Relaxed structures: TiFe4Zn

Superlattices of TiFe4Zn and HfFe4Zn were built with (001) interfaces. Each has n planes of Ti and then n of Hf, and n was varied. Each stands free: its atoms and lattice relaxed, so the two kinds of layer share one in-plane lattice. The two pure crystals are given unstrained, in the same structure.

HfTiFe8Zn2 (P-4m2), 2 + 2 superlattice, spin-polarized, relaxed in PBEsol (VASP) (doubtful):
{"group": "P-4m2", "cell": {"a": 4.698, "c": 13.288}, "sites": [["Fe", "4j", 0, 0.2517, 0.4381], ["Fe", "4j", 0, 0.2524, 0.936], ["Fe", "4k", 0.2459, 0.5, 0.8096], ["Fe", "4k", 0.2501, 0.5, 0.3163], ["Hf", "2g", 0, 0.5, 0.1268], ["Ti", "2g", 0, 0.5, 0.6232], ["Zn", "1b", 0.5, 0.5, 0], ["Zn", "1c", 0.5, 0.5, 0.5], ["Zn", "2e", 0, 0, 0.2551]]}
